Monoclinic Sn3Si3GeC3 from first principles

This crystal was derived from Sn3Si4C3 (Cm; itself made from Si by substitution) by replacing 25% of the Si by Ge in an ordered pattern.

Structure relaxed by r2SCAN in a DFT program. Relaxed separately: the hybrid HSE06 and the machine-learned potential MACE-MPA-0.

Computing times, on virtual CPUs of a shared AMD EPYC server
Method | k-points | One run
r2SCAN | 9×6×9 | 2.7 min on 1 CPU
HSE06 | 9×6×9 | 80 s on 12 CPUs
MACE-MPA-0 | n/a | under 1 s on 1 CPU
One run is the wall time to compute the 10-atom cell from scratch, at fixed geometry with those k-points, plus any analysis of its bands, orbitals and charges, which differs between methods.

The formation energy's elemental references include diamond-cubic C. HSE06 tends to make a metal's bands too wide and its moments too large, so a GGA is often nearer to measurement. The density of states is a broadened average over interpolated bands, and can be 20% or more from the value at the Fermi level itself.

The crystal is monoclinic (Cm). Its primitive cell in fractional coordinates:
a, b, c = 3.404, 5.112, 10.214 Å; α, β, γ = 104.13°, 99.59°, 90°
C 0.5017 0.2008 0.0033
C 0.0901 0.8364 0.1802
C 0.9229 0.6986 0.8458
Ge 0.5864 0.0545 0.1727
Si 0.6819 0.4373 0.3637
Si 0.1717 0.719 0.3434
Si 0.427 0.8975 0.8539
Sn 0.0024 0.4686 0.0048
Sn 0.3029 0.9886 0.6057
Sn 0.8132 0.4486 0.6264

Method | Formation energy (eV/atom) | Volume per atom (Å³) | Bulk modulus (GPa) | Density of states within 0.4 eV of E_F (states/eV per atom)
r2SCAN | 0.446 | 16.98 | n/a | 0.16
HSE06 | 0.488 | 16.81 | n/a | 0.13
MACE-MPA-0 | 0.370 | 17.20 | 93 | n/a

It has no band gap in r2SCAN, and the states at the Fermi level are mainly Si p and Sn p. It has none in HSE06 either.

At 0 K, r2SCAN finds no imaginary vibration at the zone centre. In r2SCAN it is unstable against its elements.